Relaxed structures: Nb2O5

The amount of Cl in Nb2O5 was varied, by putting it in place of one O atom (next to 2 Nb) in cells of 28 and 14 atoms. In each cell the atoms and the lattice relaxed.

Cl substituting for O (next to 2 Nb) in Nb2O5 (Pmmn), 5% Cl, relaxed in PBEsol (Quantum ESPRESSO):
{"group": "Amm2", "cell": {"a": 13.444, "b": 7.69, "c": 7.696}, "sites": [["Cl", "2b", 0.5, 0, 0.6936], ["Nb", "4c", 0.3252, 0, 0.7705], ["Nb", "4c", 0.3558, 0, 0.2694], ["Nb", "8f", 0.141, 0.2405, 0.2406], ["O", "2b", 0.5, 0, 0.2753], ["O", "4c", 0.1781, 0, 0.7641], ["O", "4c", 0.1832, 0, 0.2335], ["O", "4c", 0.3344, 0, 0.5041], ["O", "4c", 0.3572, 0, 0.0016], ["O", "4d", 0, 0.2328, 0.2455], ["O", "8f", 0.1446, 0.2369, 0.4964], ["O", "8f", 0.3085, 0.2451, 0.2515]]}

Cl substituting for O (next to 2 Nb) in Nb2O5 (Pmmn), 10% Cl, relaxed in PBEsol (Quantum ESPRESSO):
14
Lattice="-3.8765 0 0 0 0 -3.8444 0 -14.0242 0" pbc="T T T"
Nb 0 -12.128 -3.802
O -1.938 -11.543 -3.835
O 0 -9.884 -3.829
Cl -1.938 -7.012 -3.774
O 0 -4.14 -3.829
O -1.938 -2.482 -3.835
Nb 0 -1.896 -3.802
O 0 0 -3.819
O 0 -12.073 -1.897
O -1.938 -9.272 -1.939
O -1.938 -4.753 -1.939
O 0 -1.951 -1.897
Nb -1.938 -9.518 -0.124
Nb -1.938 -4.506 -0.124
